Relaxed structures from a DFT study of Co on Si's site in SiC (F-43m)

They can include metastable forms, forms that only their symmetry keeps from distorting, and reference structures, such as a clean host or a free molecule. Many lattices were held, and may come from another functional.

A supercell with the defect (32 C, 1 Co and 31 Si atoms, charge +1), relaxed in r2SCAN:
64
Lattice="0 8.7081 0 -8.7081 0 0 0 0 8.7081" pbc="T T T"
Si -4.354 0 0
Co 0.001 0 0
Si -2.182 2.182 0.026
Si -4.354 4.354 0
Si 0 4.354 0
Si -6.525 6.526 0.026
C -7.621 1.087 1.087
C -3.271 1.091 1.091
C -5.446 3.262 1.09
C -1.09 3.272 1.091
C -7.617 5.437 1.091
C -3.262 5.446 1.09
C -5.436 7.618 1.091
C -1.087 7.621 1.087
Si -2.182 0.025 2.183
Si -4.357 2.179 2.179
Si -0.025 2.182 2.183
Si -6.529 4.351 2.179
Si -2.178 4.358 2.179
Si -8.683 6.526 2.183
Si -4.35 6.53 2.179
Si -6.525 8.683 2.183
C -5.446 1.09 3.262
C -1.09 1.091 3.272
C -7.618 3.262 3.262
C -3.265 3.266 3.266
C -5.442 5.442 3.266
C -1.089 5.446 3.262
C -7.617 7.618 3.272
C -3.262 7.618 3.262
Si -4.354 0 4.354
Si 0 0 4.354
Si -6.529 2.179 4.351
Si -2.178 2.179 4.358
Si -4.354 4.354 4.354
Si 0 4.354 4.354
Si -6.529 6.53 4.358
Si -2.178 6.53 4.351
C -7.617 1.091 5.437
C -3.262 1.09 5.446
C -5.442 3.266 5.443
C -1.089 3.262 5.446
C -7.618 5.446 5.446
C -3.266 5.442 5.443
C -5.446 7.618 5.446
C -1.09 7.618 5.437
Si -6.525 0.025 6.526
Si -8.683 2.182 6.526
Si -4.35 2.179 6.53
Si -6.529 4.358 6.53
Si -2.178 4.351 6.53
Si -4.357 6.53 6.53
Si -0.025 6.526 6.526
Si -2.182 8.683 6.526
C -5.436 1.091 7.618
C -1.087 1.087 7.621
C -7.617 3.272 7.618
C -3.262 3.262 7.619
C -5.446 5.446 7.619
C -1.09 5.437 7.618
C -7.621 7.621 7.621
C -3.271 7.618 7.618
Si -6.525 2.182 8.683
Si -2.182 6.526 8.683

A supercell with the defect (108 C, 1 Co and 107 Si atoms, charge +1), relaxed in r2SCAN:
216
Lattice="0 13.0622 0 -13.0622 0 0 0 0 13.0622" pbc="T T T"
Si -8.703 0 0
Si -4.359 0 0
Si -6.531 2.178 0
Si -2.184 2.183 0.026
Si -4.355 4.355 0.005
Si 0 4.359 0
Si -10.884 6.531 0
Si -6.531 6.531 0.001
Si -2.178 6.531 0
Si -8.707 8.707 0.005
Si 0 8.703 0
Si -10.879 10.879 0.026
Si -6.531 10.884 0
C -11.975 1.087 1.089
C -7.62 1.088 1.088
C -3.272 1.091 1.092
C -9.801 3.261 1.088
C -5.444 3.266 1.089
C -1.091 3.272 1.091
C -11.974 5.442 1.088
C -7.621 5.441 1.088
C -3.266 5.444 1.089
C -9.796 7.618 1.089
C -5.441 7.621 1.088
C -1.088 7.62 1.088
C -11.971 9.79 1.092
C -7.618 9.796 1.089
C -3.26 9.802 1.088
C -9.79 11.971 1.091
C -5.443 11.974 1.088
C -1.085 11.977 1.085
Si -6.531 0 2.178
Si -2.182 0.025 2.182
Si -8.707 2.176 2.175
Si -4.362 2.182 2.182
Si -0.026 2.183 2.184
Si -10.886 4.355 2.175
Si -6.532 4.355 2.178
Si -2.182 4.362 2.182
Si -8.707 6.53 2.178
Si -4.355 6.533 2.178
Si 0 6.531 2.178
Si -10.88 8.701 2.182
Si -6.529 8.707 2.178
Si -2.175 8.708 2.175
Si -13.037 10.88 2.182
Si -8.7 10.88 2.182
Si -4.354 10.887 2.175
Si -10.879 13.036 2.184
C -9.801 1.089 3.262
C -5.444 1.089 3.266
C -1.092 1.091 3.272
C -11.974 3.261 3.262
C -7.622 3.264 3.264
C -3.267 3.266 3.267
C -9.798 5.44 3.264
C -5.443 5.443 3.265
C -1.089 5.444 3.266
C -11.974 7.618 3.266
C -7.619 7.619 3.265
C -3.264 7.622 3.264
C -9.796 9.796 3.267
C -5.44 9.798 3.264
C -1.088 9.802 3.26
C -11.971 11.971 3.272
C -7.618 11.973 3.266
C -3.26 11.974 3.26
Si -4.355 0.004 4.355
Si 0 0 4.359
Si -10.887 2.175 4.355
Si -6.532 2.178 4.355
Si -2.182 2.182 4.362
Si -8.708 4.354 4.354
Si -4.356 4.356 4.356
Si -0.005 4.355 4.355
Si -10.884 6.53 4.355
Si -6.531 6.531 4.355
Si -2.178 6.533 4.355
Si -13.059 8.708 4.355
Si -8.706 8.706 4.356
Si -4.354 8.709 4.354
Si -10.88 10.88 4.362
Si -6.529 10.884 4.355
Si -2.175 10.887 4.354
Si -8.707 13.057 4.355
C -11.974 1.088 5.443
C -7.621 1.089 5.441
C -3.266 1.089 5.444
C -9.798 3.264 5.441
C -5.443 3.265 5.443
C -1.089 3.266 5.444
C -11.973 5.441 5.441
C -7.62 5.442 5.442
C -3.265 5.443 5.443
C -9.797 7.619 5.443
C -5.442 7.62 5.442
C -1.088 7.621 5.441
C -11.974 9.796 5.444
C -7.619 9.797 5.443
C -3.264 9.798 5.44
C -9.796 11.973 5.444
C -5.441 11.974 5.441
C -1.088 11.974 5.443
Si -10.884 0 6.531
Si -2.178 0 6.531
Si -8.707 2.178 6.53
Si -4.355 2.178 6.532
Si 0 2.178 6.531
Si -10.884 4.355 6.53
Si -6.531 4.355 6.531
Si -2.178 4.355 6.532
Si -8.707 6.531 6.531
Si -4.355 6.531 6.531
Si -0.001 6.531 6.531
Si -10.884 8.708 6.532
Si -6.531 8.708 6.531
Si -2.178 8.707 6.529
Si -8.707 10.884 6.532
Si -4.355 10.884 6.529
Si 0 10.884 6.531
Si -6.531 13.061 6.531
C -9.796 1.089 7.618
C -5.441 1.089 7.621
C -1.088 1.088 7.62
C -11.973 3.266 7.618
C -7.619 3.265 7.619
C -3.264 3.264 7.622
C -9.797 5.443 7.619
C -5.442 5.442 7.62
C -1.088 5.441 7.621
C -11.973 7.621 7.621
C -7.62 7.62 7.62
C -3.265 7.619 7.619
C -9.798 9.798 7.622
C -5.443 9.797 7.619
C -1.089 9.796 7.618
C -11.974 11.974 7.62
C -7.621 11.974 7.621
C -3.266 11.973 7.618
Si -8.707 0.004 8.707
Si 0 0 8.703
Si -10.88 2.182 8.701
Si -6.53 2.178 8.707
Si -2.175 2.176 8.707
Si -13.058 4.355 8.707
Si -8.706 4.356 8.706
Si -4.354 4.354 8.708
Si -10.884 6.532 8.707
Si -6.531 6.531 8.707
Si -2.178 6.53 8.707
Si -8.708 8.708 8.708
Si -4.356 8.706 8.706
Si -0.005 8.707 8.707
Si -10.886 10.887 8.707
Si -6.532 10.884 8.707
Si -2.182 10.88 8.7
Si -4.355 13.057 8.707
C -11.971 1.091 9.791
C -7.618 1.089 9.796
C -3.262 1.089 9.801
C -9.796 3.266 9.796
C -5.441 3.264 9.798
C -1.088 3.261 9.801
C -11.973 5.444 9.796
C -7.619 5.443 9.797
C -3.264 5.44 9.798
C -9.798 7.622 9.798
C -5.443 7.619 9.797
C -1.089 7.618 9.796
C -11.974 9.801 9.801
C -7.622 9.798 9.798
C -3.267 9.796 9.796
C -9.801 11.974 9.801
C -5.444 11.973 9.796
C -1.091 11.971 9.79
Si -10.879 0.025 10.879
Si -6.531 0 10.884
Si -13.038 2.184 10.879
Si -8.701 2.182 10.88
Si -4.355 2.175 10.887
Si -10.88 4.362 10.88
Si -6.53 4.355 10.884
Si -2.175 4.355 10.886
Si -8.707 6.532 10.884
Si -4.355 6.53 10.884
Si 0 6.531 10.884
Si -10.887 8.707 10.887
Si -6.532 8.708 10.884
Si -2.182 8.701 10.88
Si -8.707 10.887 10.886
Si -4.362 10.88 10.88
Si -0.026 10.879 10.879
Si -2.184 13.036 10.879
C -9.791 1.091 11.971
C -5.443 1.088 11.974
C -1.089 1.087 11.975
C -11.971 3.271 11.971
C -7.618 3.266 11.973
C -3.262 3.261 11.974
C -9.796 5.444 11.973
C -5.441 5.441 11.973
C -1.088 5.442 11.974
C -11.974 7.62 11.974
C -7.621 7.621 11.973
C -3.266 7.618 11.974
C -9.801 9.801 11.974
C -5.444 9.796 11.974
C -1.092 9.79 11.971
C -11.975 11.973 11.975
C -7.62 11.974 11.974
C -3.272 11.971 11.971
Si -10.879 2.184 13.038
Si -2.182 10.88 13.037
Co -13.06 0.002 13.06
Si -8.707 4.355 13.058
Si -4.355 8.708 13.059

A supercell with the defect (32 C, 1 Co and 31 Si atoms, charge +1), relaxed in HSE06 with r2SCAN's correction to the forces for the k-mesh:
64
Lattice="0 8.6873 0 -8.6873 0 0 0 0 8.6873" pbc="T T T"
Co -8.686 0.001 -0.001
Si -4.343 0.001 -0.001
Si -2.176 2.178 0.026
Si 0.001 4.345 -0.001
Si -6.509 6.511 0.026
C -7.61 1.078 1.079
C -3.265 1.087 1.089
C -5.435 3.253 1.087
C -1.089 3.263 1.089
C -7.6 5.423 1.089
C -3.255 5.433 1.088
C -5.424 7.598 1.089
C -1.08 7.608 1.08
Si -2.176 0.026 2.176
Si -4.347 2.174 2.173
Si -0.025 2.178 2.176
Si -6.513 4.341 2.173
Si -2.173 4.348 2.173
Si -8.661 6.511 2.176
Si -4.339 6.514 2.173
Si -6.509 8.662 2.176
C -5.435 1.086 3.254
C -1.089 1.087 3.265
C -7.602 3.252 3.254
C -3.259 3.257 3.259
C -5.431 5.428 3.259
C -1.088 5.432 3.255
C -7.6 7.598 3.265
C -3.255 7.6 3.255
Si -4.343 0.002 4.343
Si 0.001 0.001 4.343
Si -6.513 2.175 4.338
Si -2.173 2.174 4.347
Si -8.685 4.345 4.343
Si -4.343 4.345 4.343
Si -6.513 6.515 4.347
Si -2.173 6.514 4.339
C -7.6 1.087 5.424
C -3.254 1.086 5.435
C -5.43 3.257 5.43
C -1.087 3.253 5.435
C -7.602 5.433 5.435
C -3.259 5.428 5.431
C -5.435 7.6 5.435
C -1.089 7.598 5.424
Si -6.509 0.028 6.509
Si -8.659 2.179 6.509
Si -4.338 2.175 6.513
Si -6.513 4.349 6.513
Si -2.173 4.341 6.513
Si -4.347 6.515 6.513
Si -0.026 6.511 6.509
Si -2.176 8.662 6.509
C -5.424 1.087 7.6
C -1.079 1.078 7.61
C -7.6 3.263 7.6
C -3.254 3.252 7.602
C -5.435 5.433 7.602
C -1.089 5.423 7.6
C -7.61 7.609 7.61
C -3.265 7.598 7.6
Si -6.509 2.179 8.659
Si -4.343 4.345 8.685
Si -2.176 6.511 8.661

A supercell with the defect (32 C, 1 Co and 31 Si atoms, charge +1), relaxed in PBEsol with r2SCAN's correction to the forces for the k-mesh:
64
Lattice="0 8.7165 0 -8.7165 0 0 0 0 8.7165" pbc="T T T"
Si -2.181 2.184 0.025
Si -4.357 4.359 -0.001
Si -6.533 6.535 0.025
Co -0.001 8.715 0.002
C -7.637 1.079 1.081
C -3.276 1.091 1.092
C -5.453 3.263 1.092
C -1.092 3.275 1.092
C -7.626 5.44 1.092
C -3.265 5.451 1.091
C -5.442 7.624 1.092
C -1.082 7.634 1.082
Si -2.182 0.027 2.182
Si -4.361 2.181 2.18
Si -0.025 2.184 2.181
Si -6.535 4.355 2.18
Si -2.179 4.363 2.179
Si -8.689 6.535 2.182
Si -4.353 6.537 2.179
Si -6.533 8.692 2.181
C -5.453 1.089 3.266
C -1.092 1.091 3.276
C -7.627 3.264 3.266
C -3.27 3.268 3.27
C -5.449 5.447 3.27
C -1.091 5.451 3.265
C -7.626 7.624 3.276
C -3.265 7.625 3.265
Si -8.715 0.001 4.357
Si -4.357 0.001 4.358
Si -6.535 2.181 4.354
Si -2.18 2.181 4.361
Si -4.357 4.359 4.357
Si 0.001 4.359 4.358
Si -6.535 6.537 4.361
Si -2.179 6.537 4.353
C -7.626 1.09 5.442
C -5.449 3.268 5.449
C -3.27 5.447 5.449
C -1.092 7.624 5.442
C -3.266 1.089 5.453
C -1.092 3.263 5.453
C -7.627 5.451 5.453
C -5.453 7.625 5.453
Si -6.533 0.026 6.533
Si -8.69 2.183 6.533
Si -4.354 2.181 6.535
Si -6.535 4.363 6.535
Si -2.18 4.355 6.535
Si -4.361 6.537 6.535
Si -0.025 6.535 6.533
Si -2.181 8.692 6.533
C -5.442 1.09 7.626
C -1.08 1.079 7.638
C -7.626 3.274 7.626
C -3.266 3.264 7.627
C -1.092 5.44 7.626
C -5.453 5.451 7.627
C -7.637 7.636 7.638
C -3.276 7.624 7.626
Si -4.357 0.001 8.715
Si -6.533 2.183 8.69
Si -8.715 4.359 8.715
Si -2.182 6.535 8.689
